Relaxed structures: IrAsTe

One point defect at a time was put into IrAsTe: As vacancy; Ir-on-Te antisite; Ir vacancy. The perfect cell has 24 atoms. Its lattice was held, and the atoms relaxed.

A neutral As vacancy in IrAsTe (Pmn21), 24-atom cell, spin-polarized, relaxed in r2SCAN:
23
Lattice="0 5.0671 6.2098 0 -5.0671 6.2098 7.8781 -5.0671 0" pbc="T T T"
Ir 5.821 -6.275 3.165
Ir 2.057 -1.208 3.165
Te 0 2.101 3.687
Te 0 -2.689 3.816
Te 3.972 -2.761 3.865
As 1.952 -5.202 5.349
As 5.926 -0.135 5.349
As 5.887 -5.217 5.395
As 1.991 -0.15 5.395
Ir 0 -3.832 6.094
Ir 3.941 -3.878 6.218
Ir 0 1.164 6.217
Ir 3.937 1.189 6.218
Te 5.914 -7.376 6.964
Te 1.964 -2.309 6.964
Te 5.952 -2.269 6.967
Te 1.926 2.799 6.967
As 3.946 -4.907 8.477
As 0 0.144 8.497
As 3.932 0.16 8.477
Ir 5.907 -6.236 9.324
Ir 1.971 -1.169 9.324
Te 3.906 -2.761 10.075

A neutral As vacancy in IrAsTe (Pmn21), 24-atom cell, spin-polarized, relaxed in PBEsol:
23
Lattice="0 5.019 6.1773 0 -5.019 6.1773 7.8625 -5.019 0" pbc="T T T"
Ir 5.817 -6.208 3.146
Ir 2.045 -1.189 3.146
Te 0 2.069 3.657
Te 0 -2.656 3.8
Te 3.964 -2.73 3.85
As 1.946 -5.141 5.317
As 5.916 -0.122 5.317
As 5.879 -5.155 5.359
As 1.984 -0.136 5.359
Ir 0 -3.799 6.074
Ir 3.935 -3.841 6.189
Ir 0 1.153 6.185
Ir 3.927 1.178 6.189
Te 5.903 -7.315 6.934
Te 1.959 -2.296 6.934
Te 5.941 -2.253 6.935
Te 1.921 2.767 6.935
As 3.938 -4.873 8.424
As 0 0.131 8.448
As 3.925 0.146 8.424
Ir 5.896 -6.178 9.277
Ir 1.967 -1.159 9.277
Te 3.898 -2.73 10.027

A neutral Ir-on-Te antisite in IrAsTe (Pmn21), 24-atom cell, spin-polarized, relaxed in r2SCAN:
24
Lattice="0 5.0671 6.2098 0 -5.0671 6.2098 7.8781 -5.0671 0" pbc="T T T"
As 0 0.326 2.385
Ir 5.889 -6.232 3.116
Ir 1.989 -1.165 3.116
Te 0 -2.753 3.833
Te 3.96 -2.774 3.845
Ir 0 2.261 3.766
As 1.944 -5.232 5.376
As 5.906 -5.212 5.358
As 5.934 -0.165 5.376
As 1.972 -0.144 5.358
Ir 0 1.178 6.146
Ir 0 -3.876 6.21
Ir 3.939 -3.894 6.21
Ir 3.939 1.173 6.21
Te 5.909 -7.377 6.95
Te 1.969 -2.31 6.95
Te 5.924 -2.298 6.945
Te 1.954 2.769 6.945
As 3.965 -4.927 8.475
As 0 0.13 8.467
As 3.913 0.14 8.475
Ir 5.958 -6.292 9.332
Ir 1.92 -1.225 9.332
Te 3.918 -2.774 10.055

A neutral Ir-on-Te antisite in IrAsTe (Pmn21), 24-atom cell, spin-polarized, relaxed in PBEsol:
24
Lattice="0 5.019 6.1773 0 -5.019 6.1773 7.8625 -5.019 0" pbc="T T T"
As 0 0.324 2.378
Ir 5.879 -6.173 3.1
Ir 1.984 -1.154 3.1
Te 0 -2.721 3.816
Te 3.952 -2.744 3.828
Ir 0 2.249 3.759
As 1.939 -5.171 5.34
As 5.895 -5.149 5.323
As 5.924 -0.152 5.34
As 1.968 -0.13 5.323
Ir 0 1.165 6.12
Ir 3.93 -3.858 6.179
Ir 0 -3.841 6.181
Ir 3.933 1.161 6.179
Te 5.896 -7.313 6.918
Te 1.967 -2.294 6.918
Te 5.912 -2.284 6.913
Te 1.951 2.735 6.913
As 3.961 -4.895 8.422
As 0 0.12 8.409
As 3.902 0.124 8.422
Ir 5.947 -6.233 9.285
Ir 1.915 -1.214 9.285
Te 3.91 -2.744 10.005

A neutral Ir vacancy in IrAsTe (Pmn21), 24-atom cell, relaxed in r2SCAN:
23
Lattice="0 5.0671 6.2098 0 -5.0671 6.2098 7.8781 -5.0671 0" pbc="T T T"
As 0 0.148 2.265
Ir 5.923 -6.231 3.11
Ir 1.955 -1.164 3.11
Te 3.923 -2.76 3.834
Te 0 2.305 3.825
Te 0 -2.763 3.972
As 2.104 -5.293 5.311
As 5.774 -0.226 5.311
As 5.893 -5.22 5.395
As 1.985 -0.153 5.395
Ir 3.881 -3.885 6.205
Ir 0 1.199 6.215
Ir 3.997 1.182 6.205
Te 6 -7.369 6.941
Te 1.878 -2.301 6.941
Te 5.893 -2.309 6.959
Te 1.985 2.758 6.959
As 3.91 -4.904 8.464
As 0 0.196 8.489
As 3.968 0.163 8.464
Ir 5.882 -6.227 9.305
Ir 1.996 -1.16 9.305
Te 3.955 -2.76 10.043

A neutral Ir vacancy in IrAsTe (Pmn21), 24-atom cell, relaxed in PBEsol:
23
Lattice="0 5.019 6.1773 0 -5.019 6.1773 7.8625 -5.019 0" pbc="T T T"
As 0 0.142 2.225
Ir 5.911 -6.169 3.095
Ir 1.952 -1.15 3.095
Te 3.917 -2.725 3.821
Te 0 2.286 3.807
Te 0 -2.733 3.976
As 2.075 -5.218 5.28
As 5.788 -0.199 5.28
As 5.881 -5.161 5.363
As 1.982 -0.142 5.363
Ir 3.873 -3.845 6.177
Ir 0 1.186 6.182
Ir 3.99 1.174 6.177
Te 6.012 -7.324 6.907
Te 1.85 -2.305 6.907
Te 5.882 -2.293 6.928
Te 1.981 2.726 6.928
As 3.906 -4.87 8.412
As 3.956 0.149 8.412
As 0 0.184 8.436
Ir 5.877 -6.168 9.253
Ir 1.985 -1.149 9.253
Te 3.945 -2.725 9.999
